Cubic Mg6Mn16Ge6Si from first principles

The starting structure is that of Mg6Cu16Si7 (Fm-3m), with Cu replaced by Mn, and the Si on one of its sites replaced by Ge.

VASP relaxed the atoms and the lattice in PBE, with PBE PAW potentials (Mg, Si, Mn_pv, Ge_d), a 520 eV cutoff, Gaussian smearing of 0.1 eV and 4×4×4 k-points along the computed cell's own vectors. The spins are collinear and spin–orbit coupling is left out, so no moment has an orbital part. An atom's moment is the part within a sphere round it, so the atoms' moments needn't add up to the cell's. In a test, such moments on V to Ni lay typically 0.2 to 0.4 μB from measured ordered moments.

Computing times, on virtual CPUs of a shared server
Method | k-points | Work | Runs | Total CPU time
PBE (VASP) | 4×4×4 | 1 cell of 29 atoms, relaxed | 3 | 98 min
A total includes any relaxation, mostly from another method's geometry, and further runs for band edges, spin states, other properties or references, whose cells and meshes can differ.

The PBE formation energy is against the pure elements, each relaxed by the same method, and has no fitted corrections. In a test on known compounds, such values lay typically 0.05 eV per atom from measured enthalpies, and over 0.18 in one case of ten. It doesn't show whether the crystal is stable against other compounds.

The crystal is cubic (Fm-3m). Its 29-atom cell in POSCAR format:
Mg6Mn16Ge6Si
1.0
0 5.9583 5.9583
5.9583 0 5.9583
5.9583 5.9583 0
Mg Si Mn Ge
6 1 16 6
Direct
0.8024 0.1976 0.8024
0.8024 0.1976 0.1976
0.1976 0.8024 0.8024
0.1976 0.1976 0.8024
0.8024 0.8024 0.1976
0.1976 0.8024 0.1976
0.5 0.5 0.5
0.618 0.618 0.618
0.8539 0.382 0.382
0.382 0.8539 0.382
0.382 0.382 0.8539
0.618 0.1461 0.618
0.618 0.618 0.1461
0.1461 0.618 0.618
0.382 0.382 0.382
0.8284 0.8284 0.8284
0.4851 0.1716 0.1716
0.1716 0.4851 0.1716
0.1716 0.1716 0.4851
0.8284 0.5149 0.8284
0.8284 0.8284 0.5149
0.5149 0.8284 0.8284
0.1716 0.1716 0.1716
0.5 0 0.5
0 0.5 0.5
0.5 0 0
0 0.5 0
0.5 0.5 0
0 0 0.5

Spin moments in μB, in the same order of atoms:
PBE: −0.03 −0.03 −0.03 −0.03 −0.03 −0.03 −0.09 2.46 2.46 2.46 2.46 2.46 2.46 2.46 2.46 2.55 2.55 2.55 2.55 2.55 2.55 2.55 2.55 −0.09 −0.09 −0.09 −0.09 −0.09 −0.09

Property | Method and value
Net spin moment of the 29-atom cell | PBE gives 40.39 μB
Formation energy | PBE gives −0.071 eV/atom
Volume | PBE gives 14.59 Å³ per atom

In PBE the state given has parallel spins, and no gap or one of under 0.1 eV. Its spins started with sizes of 4 μB on Mn. The crystal was relaxed from a start with parallel spins. No other order was tried, so the true one is left open. The relaxation kept the symmetry of the atoms and their starting spins. Any distortions of under 0.02 Å were then averaged out.